Relaxed structures: AgCuAl2O4

Biaxial strain was applied to AgCuAl2O4 in the (0001) plane. Positive strain is tensile. Indices refer to the conventional cell of the ordered crystal (P-6m2). The atoms and the rest of the lattice relaxed, so that the only stress is the imposed one.

AgCuAl2O4 (P-6m2), relaxed in rMS-RPBEl (VASP):
{"group": "P-6m2", "cell": {"a": 2.894, "c": 11.859}, "sites": [["Ag", "1e", "2/3", "1/3", 0], ["Al", "2h", "1/3", "2/3", 0.2599], ["Cu", "1b", 0, 0, 0.5], ["O", "2g", 0, 0, 0.3413], ["O", "2i", "2/3", "1/3", 0.1788]]}

AgCuAl2O4 (P-6m2), -1% biaxial strain in the (0001) plane, relaxed in r2SCAN (VASP):
{"group": "P-6m2", "cell": {"a": 2.834, "c": 11.816}, "sites": [["Ag", "1e", "2/3", "1/3", 0], ["Al", "2h", "1/3", "2/3", 0.2603], ["Cu", "1b", 0, 0, 0.5], ["O", "2g", 0, 0, 0.3421], ["O", "2i", "2/3", "1/3", 0.1788]]}

AgCuAl2O4 (P-6m2), -1% biaxial strain in the (0001) plane, relaxed in PBEsol (Quantum ESPRESSO):
{"group": "P-6m2", "cell": {"a": 2.839, "c": 11.781}, "sites": [["Ag", "1e", "2/3", "1/3", 0], ["Al", "2h", "1/3", "2/3", 0.2601], ["Cu", "1b", 0, 0, 0.5], ["O", "2g", 0, 0, 0.3426], ["O", "2i", "2/3", "1/3", 0.178]]}

AgCuAl2O4 (P-6m2), -1% biaxial strain in the (0001) plane, relaxed in rMS-RPBEl (VASP):
{"group": "P-6m2", "cell": {"a": 2.865, "c": 11.893}, "sites": [["Ag", "1e", "2/3", "1/3", 0], ["Al", "2h", "1/3", "2/3", 0.2598], ["Cu", "1b", 0, 0, 0.5], ["O", "2g", 0, 0, 0.3416], ["O", "2i", "2/3", "1/3", 0.1783]]}

AgCuAl2O4 (P-6m2), -0.5% biaxial strain in the (0001) plane, relaxed in r2SCAN (VASP):
{"group": "P-6m2", "cell": {"a": 2.848, "c": 11.799}, "sites": [["Ag", "1e", "2/3", "1/3", 0], ["Al", "2h", "1/3", "2/3", 0.2603], ["Cu", "1b", 0, 0, 0.5], ["O", "2g", 0, 0, 0.3419], ["O", "2i", "2/3", "1/3", 0.179]]}

AgCuAl2O4 (P-6m2), -0.5% biaxial strain in the (0001) plane, relaxed in PBEsol (Quantum ESPRESSO):
{"group": "P-6m2", "cell": {"a": 2.853, "c": 11.763}, "sites": [["Ag", "1e", "2/3", "1/3", 0], ["Al", "2h", "1/3", "2/3", 0.2601], ["Cu", "1b", 0, 0, 0.5], ["O", "2g", 0, 0, 0.3424], ["O", "2i", "2/3", "1/3", 0.1782]]}

AgCuAl2O4 (P-6m2), -0.5% biaxial strain in the (0001) plane, relaxed in rMS-RPBEl (VASP):
{"group": "P-6m2", "cell": {"a": 2.879, "c": 11.876}, "sites": [["Ag", "1e", "2/3", "1/3", 0], ["Al", "2h", "1/3", "2/3", 0.2599], ["Cu", "1b", 0, 0, 0.5], ["O", "2g", 0, 0, 0.3414], ["O", "2i", "2/3", "1/3", 0.1786]]}

AgCuAl2O4 (P-6m2), +0.5% biaxial strain in the (0001) plane, relaxed in r2SCAN (VASP):
{"group": "P-6m2", "cell": {"a": 2.877, "c": 11.766}, "sites": [["Ag", "1e", "2/3", "1/3", 0], ["Al", "2h", "1/3", "2/3", 0.2604], ["Cu", "1b", 0, 0, 0.5], ["O", "2g", 0, 0, 0.3416], ["O", "2i", "2/3", "1/3", 0.1794]]}

AgCuAl2O4 (P-6m2), +0.5% biaxial strain in the (0001) plane, relaxed in PBEsol (Quantum ESPRESSO):
{"group": "P-6m2", "cell": {"a": 2.882, "c": 11.726}, "sites": [["Ag", "1e", "2/3", "1/3", 0], ["Al", "2h", "1/3", "2/3", 0.2602], ["Cu", "1b", 0, 0, 0.5], ["O", "2g", 0, 0, 0.342], ["O", "2i", "2/3", "1/3", 0.1786]]}

AgCuAl2O4 (P-6m2), +0.5% biaxial strain in the (0001) plane, relaxed in rMS-RPBEl (VASP):
{"group": "P-6m2", "cell": {"a": 2.908, "c": 11.841}, "sites": [["Ag", "1e", "2/3", "1/3", 0], ["Al", "2h", "1/3", "2/3", 0.2599], ["Cu", "1b", 0, 0, 0.5], ["O", "2g", 0, 0, 0.3411], ["O", "2i", "2/3", "1/3", 0.179]]}

AgCuAl2O4 (P-6m2), +1% biaxial strain in the (0001) plane, relaxed in r2SCAN (VASP):
{"group": "P-6m2", "cell": {"a": 2.891, "c": 11.749}, "sites": [["Ag", "1e", "2/3", "1/3", 0], ["Al", "2h", "1/3", "2/3", 0.2604], ["Cu", "1b", 0, 0, 0.5], ["O", "2g", 0, 0, 0.3414], ["O", "2i", "2/3", "1/3", 0.1796]]}

AgCuAl2O4 (P-6m2), +1% biaxial strain in the (0001) plane, relaxed in PBEsol (Quantum ESPRESSO):
{"group": "P-6m2", "cell": {"a": 2.896, "c": 11.708}, "sites": [["Ag", "1e", "2/3", "1/3", 0], ["Al", "2h", "1/3", "2/3", 0.2602], ["Cu", "1b", 0, 0, 0.5], ["O", "2g", 0, 0, 0.3419], ["O", "2i", "2/3", "1/3", 0.1789]]}

AgCuAl2O4 (P-6m2), +1% biaxial strain in the (0001) plane, relaxed in rMS-RPBEl (VASP):
{"group": "P-6m2", "cell": {"a": 2.923, "c": 11.824}, "sites": [["Ag", "1e", "2/3", "1/3", 0], ["Al", "2h", "1/3", "2/3", 0.2599], ["Cu", "1b", 0, 0, 0.5], ["O", "2g", 0, 0, 0.3409], ["O", "2i", "2/3", "1/3", 0.1792]]}

AgCuAl2O4 (P-6m2), +1% biaxial strain in the (0001) plane, other dimensions held, relaxed in r2SCAN (VASP):
{"group": "P-6m2", "cell": {"a": 2.891, "c": 11.783}, "sites": [["Ag", "1e", "2/3", "1/3", 0], ["Al", "2h", "1/3", "2/3", 0.2604], ["Cu", "1b", 0, 0, 0.5], ["O", "2g", 0, 0, 0.3414], ["O", "2i", "2/3", "1/3", 0.1797]]}

AgCuAl2O4 (P-6m2), +1% biaxial strain in the (0001) plane, other dimensions held, relaxed in PBEsol (Quantum ESPRESSO):
{"group": "P-6m2", "cell": {"a": 2.896, "c": 11.745}, "sites": [["Ag", "1e", "2/3", "1/3", 0], ["Al", "2h", "1/3", "2/3", 0.2602], ["Cu", "1b", 0, 0, 0.5], ["O", "2g", 0, 0, 0.3419], ["O", "2i", "2/3", "1/3", 0.1789]]}

AgCuAl2O4 (P-6m2), +1% biaxial strain in the (0001) plane, other dimensions held, relaxed in rMS-RPBEl (VASP):
{"group": "P-6m2", "cell": {"a": 2.923, "c": 11.858}, "sites": [["Ag", "1e", "2/3", "1/3", 0], ["Al", "2h", "1/3", "2/3", 0.26], ["Cu", "1b", 0, 0, 0.5], ["O", "2g", 0, 0, 0.341], ["O", "2i", "2/3", "1/3", 0.1793]]}
